Relaxed structures: TaMo

Films of TaMo with (100) faces were cut to different thicknesses. Each has the bulk's composition, and bare surfaces. The in-plane lattice was held at the bulk's, and all atoms relaxed.

The (100) surface of TaMo (Cmmm), 4.9 Å film, relaxed in PBE (VASP):
6
Lattice="4.4818 0 0 0 4.6611 0 0 0 16.2386" pbc="T T F"
Mo 2.241 0 6.723
Ta 0 2.331 6.669
Ta 0 0 8.119
Mo 2.241 2.331 8.119
Mo 2.241 0 9.515
Ta 0 2.331 9.569
